Relaxed structures: Cr3P

Biaxial strain was applied to Cr3P in the (001) plane. Positive strain is tensile. The atoms and the rest of the lattice relaxed, so that the only stress is the imposed one.

Cr3P (I-4), relaxed in PBE (doubtful):
{"group": "I-4", "cell": {"a": 9.089, "c": 4.49}, "sites": [["Cr", "8g", 0.0295, 0.6417, 0.501], ["Cr", "8g", 0.0753, 0.1014, 0.7364], ["Cr", "8g", 0.1658, 0.2224, 0.2698], ["P", "8g", 0.0451, 0.7097, 0.9964]]}

Cr3P (I-4), +0.5% biaxial strain in the (001) plane, relaxed in PBE (doubtful):
{"group": "I-4", "cell": {"a": 9.134, "c": 4.472}, "sites": [["Cr", "8g", 0.0295, 0.1411, 0.2504], ["Cr", "8g", 0.0753, 0.6016, 0.4862], ["Cr", "8g", 0.1653, 0.7224, 0.0204], ["P", "8g", 0.0454, 0.2099, 0.746]]}

Cr3P (I-4), +1% biaxial strain in the (001) plane, relaxed in PBE (doubtful):
{"group": "I-4", "cell": {"a": 9.18, "c": 4.454}, "sites": [["Cr", "8g", 0.0292, 0.1405, 0.2499], ["Cr", "8g", 0.0754, 0.6019, 0.4859], ["Cr", "8g", 0.1649, 0.7224, 0.021], ["P", "8g", 0.0456, 0.2102, 0.7456]]}

Cr3P (I-4), +1.5% biaxial strain in the (001) plane, relaxed in PBE (doubtful):
{"group": "I-4", "cell": {"a": 9.225, "c": 4.435}, "sites": [["Cr", "8g", 0.0289, 0.1399, 0.2494], ["Cr", "8g", 0.0755, 0.6022, 0.4855], ["Cr", "8g", 0.1646, 0.7224, 0.0217], ["P", "8g", 0.0458, 0.2105, 0.7452]]}

Cr3P (I-4), +1.5% biaxial strain in the (001) plane, other dimensions held, relaxed in PBE (doubtful):
{"group": "I-4", "cell": {"a": 9.225, "c": 4.49}, "sites": [["Cr", "8g", 0.0301, 0.1407, 0.25], ["Cr", "8g", 0.0748, 0.6022, 0.4864], ["Cr", "8g", 0.1634, 0.7226, 0.0209], ["P", "8g", 0.0468, 0.21, 0.7455]]}
